Relaxed structures: TiFePt2

In TiFePt2, one Fe atom in 8 was replaced by Ni or Ru. All runs used one cell of 32 atoms, in which the atoms and the lattice relaxed.

TiFePt2 (P4/mmm), spin-polarized, relaxed in r2SCAN+rVV10 (doubtful):
{"group": "P4/mmm", "cell": {"a": 3.857, "c": 3.822}, "sites": [["Fe", "1c", 0.5, 0.5, 0], ["Pt", "2e", 0, 0.5, 0.5], ["Ti", "1a", 0, 0, 0]]}

Ni substituting for Fe in TiFePt2 (P4/mmm), 1 in 8, spin-polarized, relaxed in r2SCAN (doubtful):
{"group": "I4/mmm", "cell": {"a": 7.739, "c": 15.278}, "sites": [["Fe", "2a", 0, 0, 0], ["Fe", "4c", 0, 0.5, 0], ["Fe", "4d", 0, 0.5, 0.25], ["Fe", "4e", 0, 0, 0.2498], ["Ni", "2b", 0, 0, 0.5], ["Pt", "16n", 0, 0.2497, 0.1249], ["Pt", "16n", 0, 0.2497, 0.3753], ["Ti", "8f", 0.25, 0.25, 0.25], ["Ti", "8h", 0.2491, 0.2491, 0.5]]}

Ni substituting for Fe in TiFePt2 (P4/mmm), 1 in 8, spin-polarized, relaxed in PBEsol (doubtful):
{"group": "I4/mmm", "cell": {"a": 7.649, "c": 15.162}, "sites": [["Fe", "2a", 0, 0, 0], ["Fe", "4c", 0, 0.5, 0], ["Fe", "4d", 0, 0.5, 0.25], ["Fe", "4e", 0, 0, 0.2502], ["Ni", "2b", 0, 0, 0.5], ["Pt", "16n", 0, 0.2497, 0.1249], ["Pt", "16n", 0, 0.2499, 0.3751], ["Ti", "8f", 0.25, 0.25, 0.25], ["Ti", "8h", 0.2492, 0.2492, 0]]}

Ni substituting for Fe in TiFePt2 (P4/mmm), 1 in 8, spin-polarized, relaxed in r2SCAN+rVV10 (doubtful):
{"group": "I4/mmm", "cell": {"a": 7.711, "c": 15.231}, "sites": [["Fe", "2a", 0, 0, 0], ["Fe", "4c", 0, 0.5, 0], ["Fe", "4d", 0, 0.5, 0.25], ["Fe", "4e", 0, 0, 0.2499], ["Ni", "2b", 0, 0, 0.5], ["Pt", "16n", 0, 0.2497, 0.1249], ["Pt", "16n", 0, 0.2497, 0.3753], ["Ti", "8f", 0.25, 0.25, 0.25], ["Ti", "8h", 0.2492, 0.2492, 0.5]]}

Ru substituting for Fe in TiFePt2 (P4/mmm), 1 in 8, spin-polarized, relaxed in r2SCAN (doubtful):
{"group": "I4/mmm", "cell": {"a": 7.739, "c": 15.392}, "sites": [["Fe", "2a", 0, 0, 0], ["Fe", "4c", 0, 0.5, 0], ["Fe", "4d", 0, 0.5, 0.25], ["Fe", "4e", 0, 0, 0.2477], ["Pt", "16n", 0, 0.25, 0.124], ["Pt", "16n", 0, 0.2504, 0.3728], ["Ru", "2b", 0, 0, 0.5], ["Ti", "8f", 0.25, 0.25, 0.25], ["Ti", "8h", 0.245, 0.245, 0.5]]}

Ru substituting for Fe in TiFePt2 (P4/mmm), 1 in 8, spin-polarized, relaxed in PBEsol:
{"group": "I4/mmm", "cell": {"a": 7.655, "c": 15.276}, "sites": [["Fe", "2a", 0, 0, 0], ["Fe", "4c", 0, 0.5, 0], ["Fe", "4d", 0, 0.5, 0.25], ["Fe", "4e", 0, 0, 0.248], ["Pt", "16n", 0, 0.2498, 0.1244], ["Pt", "16n", 0, 0.2509, 0.3726], ["Ru", "2b", 0, 0, 0.5], ["Ti", "8f", 0.25, 0.25, 0.25], ["Ti", "8h", 0.2467, 0.2467, 0.5]]}

Ru substituting for Fe in TiFePt2 (P4/mmm), 1 in 8, spin-polarized, relaxed in r2SCAN+rVV10 (doubtful):
{"group": "I4/mmm", "cell": {"a": 7.712, "c": 15.347}, "sites": [["Fe", "2b", 0, 0, 0.5], ["Fe", "4c", 0, 0.5, 0], ["Fe", "4d", 0, 0.5, 0.25], ["Fe", "4e", 0, 0, 0.2522], ["Pt", "16n", 0, 0.25, 0.3759], ["Pt", "16n", 0, 0.2505, 0.1272], ["Ru", "2a", 0, 0, 0], ["Ti", "8f", 0.25, 0.25, 0.25], ["Ti", "8h", 0.2453, 0.2453, 0]]}
